Cubic RhAuCu4 from first principles

The starting structure is a calculated one from the Alexandria database (agm003199311).

Method
We optimised the atoms and lattice with plane-wave r2SCAN in our DFT code, keeping the symmetry. For comparison we relaxed it with the hybrid HSE06 (our DFT code).

Computing times, on virtual CPUs of a shared AMD EPYC server
Method | k-points | One run
r2SCAN (our DFT code) | 9×9×9 | 35 s on 1 CPU
LAK (VASP) | 9×9×9 | not given
MS-B86bl (VASP) | 9×9×9 | not given
HSE06 (our DFT code) | 7×7×7 | 40 s on 4 CPUs
HISS (our DFT code) | 7×7×7 | 39 s on 4 CPUs
One run is the wall time to compute the 6-atom cell from scratch, at fixed geometry with those k-points, plus any analysis of its bands, orbitals and charges, which differs between methods.

The plasma energy is the unscreened one, from the bands' slopes on the Fermi surface, which was sampled on a fine grid of its own, and not on the k-mesh. It is not the plasmon's energy, which is shifted by transitions between bands. Among metals that have been measured, Drude fits to optical data mostly come within 10% of such values for simple and noble metals. They are up to about 40% lower for transition metals and their compounds, and lower still for strongly correlated ones. Spin-orbit coupling can matter with Au: in tests on metals with 5d elements, it lowered the plasma energy by 5% typically and 17% at most. The resistivity is only the part that phonons cause in a perfect, ordered crystal, by the Boltzmann equation with harmonic phonons and no thermal expansion. In tests, half of 74 compounds measured 1.1 to 2 times r2SCAN's value, or 1.2 to 2.1 times PBEsol's, in part from their defects. A quarter measured more, carbides often several times as much, and a few about a third less than was computed. Spin-orbit coupling is left out, and can matter with Au: in tests with Ta, W, Re, Ir and Pt, leaving it out put the resistivity 4 to 36% low. HSE06 tends to make a metal's bands too wide and its moments too large, so a GGA is often nearer to measurement.

Properties
Property | Method and value
Formation energy (eV/atom) | r2SCAN gives 0.054, HSE06 gives 0.053
Volume per atom (Å³) | r2SCAN gives 12.78, HSE06 gives 13.05
Resistivity from phonons at 300 K (mean over directions), in μΩ cm | r2SCAN gives 7.0
Drude plasma energy (mean over directions), in eV | r2SCAN gives 5.65

It has no band gap in r2SCAN. It has none in HSE06 or HISS either.

Stability
At 0 K, r2SCAN finds no imaginary vibration in a supercell of 162 atoms. In r2SCAN it is unstable against its elements.

Structure
The crystal is cubic (F-43m). Its primitive cell in JSON:
{"lattice_angstrom": [[0.0, 3.3716, 3.3716], [3.3716, 0.0, 3.3716], [3.3716, 3.3716, 0.0]], "species": ["Cu", "Cu", "Cu", "Cu", "Rh", "Au"], "fractional": [[0.3746, 0.8761, 0.3746], [0.3746, 0.3746, 0.8761], [0.3746, 0.3746, 0.3746], [0.8761, 0.3746, 0.3746], [0.0, 0.0, 0.0], [0.75, 0.75, 0.75]]}